Relaxed structures: In2Ga3AlSb6

In In2Ga3AlSb6, one Sb atom in 12 (site 2 of 4) was replaced by Ge or Te. All runs used one cell of 24 atoms, in which the atoms and the lattice relaxed.

Ge substituting for Sb (site 2 of 4) in In2Ga3AlSb6 (Pmm2), 1 in 12, relaxed in PBEsol (VASP):
24
Lattice="0.003 -6.2737 -4.3841 0.003 -6.2737 4.3841 -13.0976 0.0066 0" pbc="T T T"
In -10.855 -9.394 -2.192
Sb -8.591 -7.757 -2.192
Sb -0.012 -7.761 -2.192
Sb -4.462 -7.719 -2.192
Ga -8.624 -12.526 -0.004
Sb -10.877 -11.11 0
Sb -2.241 -11.111 0.032
Sb -6.491 -10.93 0.015
Ga -8.627 -6.252 0.004
Ga -0.019 -6.278 0.007
Sb -10.88 -4.836 0
Sb -2.244 -4.837 -0.032
Sb -6.494 -4.657 -0.015
Ga -4.427 -6.376 0.142
In -10.866 -9.39 2.192
Al -6.401 -9.353 2.192
In -2.422 -9.328 2.192
Sb -8.574 -7.77 2.192
Sb -0.054 -7.78 2.192
Ge -4.51 -7.748 2.192
In -2.259 -3.162 2.192
Al -6.508 -3.146 2.192
Ga -4.427 -6.376 4.242
Ga -0.019 -6.278 4.377

Te substituting for Sb (site 2 of 4) in In2Ga3AlSb6 (Pmm2), 1 in 12, relaxed in PBEsol (VASP):
24
Lattice="0.0008 -6.2773 -4.4312 0.0008 -6.2773 4.4312 -13.4208 0.0016 0" pbc="T T T"
Ga -13.407 -6.282 -4.42
Ga -8.897 -6.266 -4.419
Ga -4.556 -6.212 -4.341
Al -6.739 -9.396 -2.216
In -2.262 -9.393 -2.216
Sb -13.405 -7.771 -2.216
Sb -8.851 -7.777 -2.216
Sb -4.589 -7.823 -2.216
In -2.197 -3.208 -2.216
Al -6.743 -3.14 -2.216
Ga -4.556 -6.212 -0.09
Sb -11.158 -11.124 0.001
Sb -2.259 -11.144 -0.034
Sb -6.733 -10.94 -0.009
Ga -13.407 -6.282 -0.011
Ga -8.897 -6.266 -0.013
Sb -2.26 -4.867 0.034
Sb -11.159 -4.847 -0.001
Sb -6.733 -4.662 0.009
In -11.12 -9.41 2.216
Sb -13.406 -7.754 2.216
Sb -8.827 -7.757 2.216
Te -4.576 -7.785 2.216
In -11.133 -3.145 2.216
